Computed properties of CdNiC2O6 (R-3)

The starting structure is a calculated one from the Alexandria database (agm004972948).

Structure relaxed by HSE06 in our DFT code. Also run on that structure: PBEsol+SOC (VASP). Relaxed separately: r2SCAN (our DFT code).

Computing times, on virtual CPUs of a shared AMD EPYC server
Method | k-points | One run
HSE06 (our DFT code) | 4×4×4 | 52 s on 2 CPUs
r2SCAN (our DFT code) | 7×7×7 | 80 s on 1 CPU
PBEsol+SOC (VASP) | 7×7×7 | not given
r2SCAN+rVV10 (our DFT code) | 7×7×7 | 48 s on 1 CPU
TASK (VASP) | 7×7×7 | not given
sX-LDA (VASP) | 4×4×4 | not given
PBEsol+DMFT (w2dynamics) | 8×8×8 | not given
One run is the wall time to compute the 10-atom cell from scratch, at fixed geometry with those k-points, plus any analysis of its bands, orbitals and charges, which differs between methods. Semilocal runs correct the energies, forces and stresses of HSE06 (our DFT code) for a coarse k-mesh, and a single run's time leaves them out. DMFT's k-points and times are for primitive cells, which can have fewer atoms, and one run covers its bands and all the iterations of its loop.

The formation energy's elemental references include diamond-cubic C. The HSE06 k-mesh is coarse, which can put its gap about 0.05 eV off. Bulk CdNiC2O6 was computed with parallel spins. At its relaxed geometry under PBEsol, the lower of two antiparallel starts ends within 15 meV per magnetic atom, so the true order is left open.

The crystal is trigonal (R-3). Its primitive cell in POSCAR format:
CdNiC2O6
1.0
-2.3799 -1.374 -5.2299
0 2.748 -5.2299
2.3799 -1.374 -5.2299
C O Ni Cd
2 6 1 1
Direct
0.7568 0.7568 0.7568
0.2432 0.2432 0.2432
0.0362 0.5004 0.7309
0.9638 0.4996 0.2691
0.5004 0.7309 0.0362
0.4996 0.2691 0.9638
0.7309 0.0362 0.5004
0.2691 0.9638 0.4996
0.5 0.5 0.5
0 0 0

Cd has 6 O at 2.31 Å; Ni has 6 O at 2.08 Å; C has 3 O at 1.28 Å.

At 0 K, HSE06 finds no imaginary vibration at the zone centre.

Band gap (eV): HSE06 gives 5.09, r2SCAN gives 2.99, PBEsol+SOC gives 1.51
Formation energy (eV/atom): HSE06 gives −1.487, r2SCAN gives −1.479
Spin moment per atom (μB): HSE06 gives 0.20, r2SCAN gives 0.20, PBEsol+SOC gives 0.20
Volume per atom (Å³): HSE06 gives 10.26, r2SCAN gives 10.13
Harmonic-mean hole mass (m_e): r2SCAN gives 1.81

The Bethe-Salpeter method HSE06+BSE in the program VASP has no result, as its attraction between an electron and a hole came out nearly as large as the gap, or larger. Dynamical mean-field theory (PBEsol+DMFT in w2dynamics; U = 8.9 eV and J = 0.93 eV on Ni d; a static U of 8 eV on O p) describes the paramagnet at 600 K. Such results depend on U and J, and a gap is typically 0.6 eV off. The paramagnet is an insulator, whose states are 70% Ni d just below the gap and 42% just above. It has a gap of about 4.9 eV and unscreened d moments of up to 1.9 μB.